Computed properties of InGa4AlN6 (P3)

This crystal was modelled from Ga5AlN6 (P31m; itself made from GaN by substitution) by replacing 20% of the Ga by In in an ordered pattern.

Method
Structure relaxed by r2SCAN in the program VASP. Also run on that structure: the hybrid PBE0@PBE (GPAW). Relaxed separately: PBEsol (Quantum ESPRESSO).

Computing times, on virtual CPUs of a shared Intel Xeon server
Method | k-points | One run
r2SCAN (VASP) | 6×6×5 | not given
PBEsol (Quantum ESPRESSO) | 6×6×5 | 2.7 min on 6 CPUs
mBJ (VASP) | 6×6×5 | not given
PBE0@PBE (GPAW) | 3×3×3 | not given
One run is the wall time to compute the 12-atom cell from scratch, at fixed geometry with those k-points, plus any analysis of its bands, orbitals and charges, which differs between methods.

Structure
data_InGa4AlN6
_symmetry_space_group_name_H-M 'P3'
_symmetry_Int_Tables_number 143
_cell_length_a 5.601
_cell_length_b 5.601
_cell_length_c 5.236
_cell_angle_alpha 90
_cell_angle_beta 90
_cell_angle_gamma 120
loop_
_atom_site_label
_atom_site_fract_x
_atom_site_fract_y
_atom_site_fract_z
N1 0.6667 0.3333 0.9102
N2 0.0272 0.3253 0.3723
N3 0 0 0.8607
N4 0.3333 0.6667 0.8731
Al1 0 0 0.497
In1 0.6667 0.3333 0.4949
Ga1 0.0078 0.3313 0.9999
Ga2 0.3333 0.6667 0.4975

Stability
At 0 K, the machine-learned potential PET-OMAD-S finds no imaginary vibration in a supercell of 24 atoms. Its r2SCAN energy of mixing from Ga5AlN6 and In5AlN6 in the P31m structure is +7 meV/atom.

Properties
Property | Method and value
Band gap (eV) | r2SCAN gives 2.19, PBE0@PBE gives 3.63, PBEsol gives 1.77
Formation energy (eV/atom) | r2SCAN gives −0.744, PBEsol gives −0.664
Volume per atom (Å³) | r2SCAN gives 11.85, PBEsol gives 11.82
Harmonic-mean electron mass (m_e) | r2SCAN gives 0.190

In r2SCAN the gap is direct; the valence edge is mainly N p; the conduction edge is mainly N s and Ga s. The tight-binding model GFN1-xTB disagrees on the volume per atom, giving 13.43 Å³.